Relaxed structures: WPt6Ni

In WPt6Ni, a fraction x of the Pt atoms was replaced by Cu. Every composition used one cell of 16 atoms with 12 of these sites, and the atoms and the lattice relaxed.

WPt6Ni (P4/mmm), spin-polarized, relaxed in PBEsol (VASP):
{"group": "P4/mmm", "cell": {"a": 3.89, "c": 7.674}, "sites": [["Ni", "1b", 0, 0, 0.5], ["Pt", "1c", 0.5, 0.5, 0], ["Pt", "1d", 0.5, 0.5, 0.5], ["Pt", "4i", 0, 0.5, 0.2494], ["W", "1a", 0, 0, 0]]}

WCu6Ni (P4/mmm), relaxed in PBEsol (VASP):
{"group": "P4/mmm", "cell": {"a": 3.633, "c": 7.2}, "sites": [["Cu", "1c", 0.5, 0.5, 0], ["Cu", "1d", 0.5, 0.5, 0.5], ["Cu", "4i", 0, 0.5, 0.2597], ["Ni", "1b", 0, 0, 0.5], ["W", "1a", 0, 0, 0]]}
